Relaxed structures: BaAg2As2

In BaAg2As2, a fraction x of the Ba atoms was replaced by Sr. Every composition used one cell of 20 atoms with 4 of these sites, and the atoms and the lattice relaxed.

SrAg2As2 (I4/mmm), relaxed in PBE:
{"group": "I4/mmm", "cell": {"a": 4.395, "c": 11.751}, "sites": [["Ag", "4d", 0, 0.5, 0.25], ["As", "4e", 0, 0, 0.3884], ["Sr", "2a", 0, 0, 0]]}
